Relaxed structures: Ba2Mg6Si2Ge

In Ba2Mg6Si2Ge, every Ge atom was replaced by Ga, Sn or Pb. Each began in the structure of Ba2Mg6Si2Ge, and the atoms and the lattice relaxed within its symmetry.

Ba2Mg6GaSi2 (Cm), relaxed in PBEsol (VASP) (doubtful: the result may have an error that comes from the set-up or the analysis):
{"group": "Cm", "cell": {"a": 16.785, "b": 9.211, "c": 8.416, "beta": 119.77}, "sites": [["Ba", "4b", 0.0832, 0.2528, 0.3348], ["Ba", "4b", 0.4172, 0.2489, 0.6664], ["Ga", "2a", 0.2498, 0, 0.3715], ["Ga", "2a", 0.4352, 0.5, 0.9996], ["Mg", "2a", 0.1013, 0.5, 0.9996], ["Mg", "2a", 0.1049, 0, 0.9971], ["Mg", "2a", 0.2481, 0.5, 0.7], ["Mg", "2a", 0.2506, 0, 0.7101], ["Mg", "2a", 0.3977, 0.5, 0.2985], ["Mg", "2a", 0.3986, 0, 0.2943], ["Mg", "4b", 0.1476, 0.2511, 0.7949], ["Mg", "4b", 0.2502, 0.2513, 0.2061], ["Mg", "4b", 0.3533, 0.2495, 0.0006], ["Si", "2a", 0.0647, 0.5, 0.6317], ["Si", "2a", 0.0662, 0, 0.631], ["Si", "2a", 0.2492, 0.5, 0.3664], ["Si", "2a", 0.4341, 0, 0.0009]]}

Ba2Mg6SnSi2 (Cm), relaxed in PBEsol (VASP) (doubtful: the result may have an error that comes from the set-up or the analysis):
{"group": "Cm", "cell": {"a": 16.98, "b": 9.287, "c": 8.502, "beta": 119.98}, "sites": [["Ba", "4b", 0.0834, 0.2558, 0.3348], ["Ba", "4b", 0.4175, 0.2491, 0.6669], ["Mg", "2a", 0.1002, 0.5, 0.998], ["Mg", "2a", 0.1072, 0, 0.99], ["Mg", "2a", 0.2458, 0.5, 0.6962], ["Mg", "2a", 0.2491, 0, 0.7182], ["Mg", "2a", 0.3997, 0.5, 0.3084], ["Mg", "2a", 0.4033, 0, 0.2985], ["Mg", "4b", 0.1469, 0.2517, 0.793], ["Mg", "4b", 0.2494, 0.2593, 0.1987], ["Mg", "4b", 0.3497, 0.2424, 0.9999], ["Si", "2a", 0.066, 0.5, 0.633], ["Si", "2a", 0.0661, 0, 0.6309], ["Si", "2a", 0.2492, 0.5, 0.3677], ["Si", "2a", 0.4348, 0, 0.0019], ["Sn", "2a", 0.2505, 0, 0.3751], ["Sn", "2a", 0.4377, 0.5, 0.002]]}

Ba2Mg6PbSi2 (Cm), relaxed in PBEsol (VASP) (doubtful: the result may have an error that comes from the set-up or the analysis):
{"group": "Cm", "cell": {"a": 17.015, "b": 9.323, "c": 8.529, "beta": 119.95}, "sites": [["Ba", "4b", 0.0832, 0.2578, 0.3352], ["Ba", "4b", 0.4177, 0.2489, 0.6666], ["Mg", "2a", 0.0997, 0.5, 0.9972], ["Mg", "2a", 0.1102, 0, 0.9873], ["Mg", "2a", 0.2449, 0.5, 0.6949], ["Mg", "2a", 0.2488, 0, 0.724], ["Mg", "2a", 0.3995, 0.5, 0.3103], ["Mg", "2a", 0.4036, 0, 0.2974], ["Mg", "4b", 0.1468, 0.2526, 0.7921], ["Mg", "4b", 0.2493, 0.261, 0.1977], ["Mg", "4b", 0.3494, 0.2418, 0.9999], ["Pb", "2a", 0.2499, 0, 0.3776], ["Pb", "2a", 0.4397, 0.5, 0.0031], ["Si", "2a", 0.0655, 0.5, 0.6326], ["Si", "2a", 0.0659, 0, 0.6298], ["Si", "2a", 0.2488, 0.5, 0.3673], ["Si", "2a", 0.4347, 0, 0.002]]}

Ba2Mg6PbSi2 (Cm), held on the lattice of Ba2Mg6Si2Ge, relaxed in r2SCAN (VASP):
{"group": "Cm", "cell": {"a": 16.926, "b": 9.219, "c": 8.464, "beta": 119.99}, "sites": [["Ba", "4b", 0.0833, 0.2433, 0.3315], ["Ba", "4b", 0.4179, 0.2511, 0.6687], ["Mg", "2a", 0.1003, 0, 0.7029], ["Mg", "2a", 0.1094, 0.5, 0.7309], ["Mg", "2a", 0.2449, 0, 0.2944], ["Mg", "2a", 0.2487, 0.5, 0.2745], ["Mg", "2a", 0.3992, 0, 0.989], ["Mg", "2a", 0.4034, 0.5, 0.0097], ["Mg", "4b", 0.1473, 0.2479, 0.0011], ["Mg", "4b", 0.2494, 0.2395, 0.802], ["Mg", "4b", 0.3487, 0.2583, 0.1976], ["Pb", "2a", 0.2502, 0.5, 0.6247], ["Pb", "2a", 0.438, 0, 0.3739], ["Si", "2a", 0.0664, 0.5, 0.0016], ["Si", "2a", 0.0667, 0, 0.999], ["Si", "2a", 0.2491, 0, 0.6325], ["Si", "2a", 0.4338, 0.5, 0.366]]}

Ba2Mg6PbSi2 (Cm), held on the lattice of Ba2Mg6Si2Ge, relaxed in PBEsol (VASP):
{"group": "Cm", "cell": {"a": 16.784, "b": 9.14, "c": 8.393, "beta": 120.0}, "sites": [["Ba", "4b", 0.0832, 0.2584, 0.3356], ["Ba", "4b", 0.418, 0.2492, 0.6665], ["Mg", "2a", 0.1, 0.5, 0.9975], ["Mg", "2a", 0.111, 0, 0.9875], ["Mg", "2a", 0.2453, 0.5, 0.697], ["Mg", "2a", 0.2489, 0, 0.7249], ["Mg", "2a", 0.3987, 0.5, 0.3083], ["Mg", "2a", 0.4023, 0, 0.2956], ["Mg", "4b", 0.1467, 0.2527, 0.792], ["Mg", "4b", 0.2492, 0.2606, 0.1976], ["Mg", "4b", 0.3493, 0.2424, 0.9999], ["Pb", "2a", 0.2495, 0, 0.3797], ["Pb", "2a", 0.4413, 0.5, 0.0037], ["Si", "2a", 0.0643, 0.5, 0.6309], ["Si", "2a", 0.065, 0, 0.6269], ["Si", "2a", 0.2491, 0.5, 0.37], ["Si", "2a", 0.4354, 0, 0.001]]}
